Hexagonal Mo4HfSiN2 from first principles

Mo4HfSiN2 was modelled from Ti4SnSiN2 (P-6m2) by replacing Sn by Hf, then replacing Ti by Mo.

The DFT code relaxed the cell in r2SCAN, with the DFT code's soft PAW datasets, plane waves to 500 eV, Gaussian smearing of 0.1 eV. A copy was also relaxed with the hybrid HSE06, PBEsol and the machine-learned potential SevenNet-0.

Computing times, on virtual CPUs of a shared AMD EPYC server
Method | k-points | One run
r2SCAN | 14×14×3 | 52 s on 1 CPU
PBEsol | 14×14×3 | 27 s on 1 CPU
r2SCAN+rVV10 | 14×14×3 | 40 s on 1 CPU
HSE06 | 11×11×3 | 63 s on 6 CPUs
HSE12s | 11×11×3 | 39 s on 6 CPUs
SevenNet-0 | n/a | under 1 s on 1 CPU
PBEsol+DMFT (w2dynamics) | 16×16×4 | not given
One run is the wall time to compute the 8-atom cell from scratch, at fixed geometry with those k-points, plus any analysis of its bands, orbitals and charges, which differs between methods. DMFT's k-points and times are for primitive cells, which can have fewer atoms, and one run covers its bands and all the iterations of its loop.

A machine-learned potential finds that this structure, once disturbed, distorts and gains at least 34 meV per atom. HSE06 tends to make a metal's bands too wide and its moments too large, so a GGA is often nearer to measurement. The density of states is a broadened average over interpolated bands, and can be 20% or more from the value at the Fermi level itself.

The crystal is hexagonal (P-6m2). Its primitive cell in extended XYZ format, in Å:
8
Lattice="3.0869 0 0 -1.5434 2.6733 0 0 0 13.2615" pbc="T T T"
N 1.543 0.891 3.531
N 1.543 0.891 9.731
Si 0 1.782 6.631
Mo 0 0 4.712
Mo 0 0 8.55
Mo 0 1.782 2.441
Mo 0 1.782 10.821
Hf 0 0 0

Property | r2SCAN | HSE06 | PBEsol | SevenNet-0
Formation energy (eV/atom) | −0.119 | −0.047 | −0.229 | −0.375
Volume per atom (Å³) | 13.68 | 13.50 | 13.48 | 13.71
Bulk modulus (GPa) | 204 | n/a | 216 | 145
Density of states at E_F (states/eV per atom) | 0.75 | 0.60 | 0.76 | n/a
Shear modulus (GPa) | 25 | n/a | 32 | 41
Debye temperature from elasticity (K) | 232 | n/a | 262 | 294
Highest phonon at Γ (cm⁻¹) | n/a | 479 | 484 | 468

It has no band gap in r2SCAN, and the states at the Fermi level are mainly Mo d. It has none in HSE06 or HSE12s either. Dynamical mean-field theory (PBEsol+DMFT in w2dynamics; U = 3.7 eV and J = 0.53 eV on Mo d; a static U of 6 eV on N p) describes the paramagnet at 600 K. Such results depend on U and J, and some true Mott insulators stay metals. The paramagnet is a Fermi liquid. It has a mass enhancement of 1.1 and no large unscreened d moment.

At 0 K, PBEsol finds no imaginary vibration at the zone centre, though HSE06 finds it unstable against strain.